Relaxed structures: Mg3Zn3Se5O

One point defect at a time was put into Mg3Zn3Se5O: Se vacancy (site 2 of 3); Zn vacancy (site 1 of 3); Zn vacancy (site 2 of 3). The perfect cell has 24 atoms. Its lattice was held, and the atoms relaxed.

Mg3Zn3Se5O (R3), relaxed in PBEsol (VASP):
{"group": "R3", "cell": {"a": 6.862, "c": 18.931}, "sites": [["Mg", "9b", 0.008, 0.7267, 0.3428], ["O", "3a", 0, 0, 0.3754], ["Se", "3a", 0, 0, 0.0304], ["Se", "3a", 0, 0, 0.7101], ["Se", "9b", 0.0112, 0.677, 0.2046], ["Zn", "3a", 0, 0, 0.157], ["Zn", "3a", 0, 0, 0.4861], ["Zn", "3a", 0, 0, 0.8382]]}

A neutral Se vacancy (site 2 of 3) in Mg3Zn3Se5O (R3), 24-atom cell, relaxed in PBEsol (VASP):
23
Lattice="0 6.8621 0 5.9427 3.431 0 -1.9809 3.431 -12.6206" pbc="T T T"
Se 0.019 4.579 -10.313
Se 1.968 8.02 -10.313
Se 3.956 11.418 -10.313
Zn 3.962 6.862 -9.504
Zn 1.981 10.293 -9.407
Zn 0 6.862 -9.32
O 0 6.862 -7.137
Se 3.962 6.862 -7.064
Se 1.981 10.293 -6.967
Mg -0.026 4.98 -6.427
Mg 1.643 7.781 -6.427
Mg 4.326 11.257 -6.427
Se 4.119 4.528 -3.731
Se -0.038 4.734 -3.731
Se 1.862 7.893 -3.731
Zn 1.981 3.431 -3.184
Zn 3.962 6.862 -2.996
Zn 0 6.862 -2.292
O 3.962 6.862 -0.867
Se 1.981 3.431 -0.747
Mg 4.104 4.902 -0.392
Mg 2.193 7.719 -0.392
Mg 5.588 7.965 -0.392

A neutral Zn vacancy (site 1 of 3) in Mg3Zn3Se5O (R3), 24-atom cell, spin-polarized, relaxed in PBEsol (VASP):
23
Lattice="0 6.8621 0 5.9427 3.431 0 -1.9809 3.431 -12.6206" pbc="T T T"
Se 0.05 4.644 -10.219
Se 1.896 8.015 -10.219
Se 3.996 11.359 -10.219
Zn 3.962 6.862 -9.561
Zn 1.981 10.293 -9.346
Zn 0 6.862 -9.138
Se 3.962 6.862 -7.11
O 0 6.862 -7.046
Se 1.981 10.293 -6.942
Mg -0.029 4.953 -6.394
Mg 1.668 7.791 -6.394
Mg 4.304 11.273 -6.394
Se 0.011 4.562 -3.762
Se 3.945 4.572 -3.762
Se 1.987 8.022 -3.762
Zn 0 6.862 -2.988
Zn 3.962 6.862 -2.916
Se 1.981 3.431 -1.065
O 3.962 6.862 -0.807
Se 0 6.862 -0.568
Mg 3.885 4.946 -0.262
Mg 5.659 7.754 -0.262
Mg 2.341 7.886 -0.262

A neutral Zn vacancy (site 2 of 3) in Mg3Zn3Se5O (R3), 24-atom cell, spin-polarized, relaxed in PBEsol (VASP):
23
Lattice="0 6.8621 0 5.9427 3.431 0 -1.9809 3.431 -12.6206" pbc="T T T"
Se 0.047 4.688 -10.213
Se 1.86 7.99 -10.213
Se 4.036 11.34 -10.213
Zn 3.962 6.862 -9.61
Zn 1.981 10.293 -9.408
Se 3.962 6.862 -7.157
Se 1.981 10.293 -6.981
O 0 6.862 -6.663
Mg -0.035 4.973 -6.53
Mg 1.654 7.777 -6.53
Mg 4.324 11.268 -6.53
Se -0.062 4.55 -3.863
Se 3.972 4.641 -3.863
Se 2.033 7.964 -3.863
Zn 1.981 3.431 -3.164
Zn 0 6.862 -3.102
Zn 3.962 6.862 -2.835
Se 1.981 3.431 -0.753
O 3.962 6.862 -0.79
Se 0 6.862 -0.692
Mg 3.952 4.964 -0.158
Mg 2.323 7.819 -0.158
Mg 5.61 7.803 -0.158
